Tetragonal Ag2CuSbS4 from first principles

The starting structure is a calculated one from the Alexandria database (agm004766128).

Method
We optimised the atoms and lattice with plane-wave r2SCAN in VASP, keeping the symmetry. We then ran the hybrid HSE06 (VASP) on the result. For comparison we relaxed it with PBEsol (VASP) and the machine-learned potential PET-MAD-S 1.6.

Computing times, on virtual CPUs of a shared AMD EPYC server
Method | k-points | One run
r2SCAN (VASP) | 7×7×7 | not given
r2SCAN (GPAW) | 7×7×7 | 4.5 min on 8 CPUs
PBEsol (VASP) | 7×7×7 | not given
LAK (VASP) | 7×7×7 | not given
rMS-RPBEl (VASP) | 7×7×7 | not given
HSE06 (VASP) | 6×6×6 | not given
HSE12 (VASP) | 4×4×4 | not given
PET-MAD-S 1.6 | n/a | under 1 s on 1 CPU
One run is the wall time to compute the 8-atom cell from scratch, at fixed geometry with those k-points, plus any analysis of its bands, orbitals and charges, which differs between methods. HSE06 (VASP) takes its exact exchange from every second k-point along each axis.

Spin-orbit coupling is left out of the properties listed below, though the crystal holds Sb. The formation energy's elemental references include the S8 molecule. The density of states is a broadened average over interpolated bands, and can be 20% or more from the value at the Fermi level itself.

Structure
data_Ag2CuSbS4
_symmetry_space_group_name_H-M 'I-42m'
_symmetry_Int_Tables_number 121
_cell_length_a 5.451
_cell_length_b 5.451
_cell_length_c 12.033
_cell_angle_alpha 90
_cell_angle_beta 90
_cell_angle_gamma 90
loop_
_atom_site_label
_atom_site_fract_x
_atom_site_fract_y
_atom_site_fract_z
S1 0.2579 0.2579 0.3872
Cu1 0 0 0
Ag1 0 0.5 0.25
Sb1 0 0 0.5

Properties
Band gap (eV): r2SCAN gives 0.03, HSE06 gives 0.72, PBEsol gives 0.00
Formation energy (eV/atom): r2SCAN gives −0.213, PBEsol gives −0.140, PET-MAD-S 1.6 gives −0.219
Volume per atom (Å³): r2SCAN gives 22.35, PBEsol gives 21.68, PET-MAD-S 1.6 gives 22.41
Bulk modulus (GPa): PET-MAD-S 1.6 gives 60
Density of states at E_F (states/eV per atom): PBEsol gives 0.15

The r2SCAN gap is so narrow that the bands may be crossed or inverted. The hybrid HSE12 in the program VASP disagrees on the band gap, giving 1.02 eV.

Stability
At 0 K, PET-MAD-S 1.6 finds no imaginary vibration in a supercell of 64 atoms.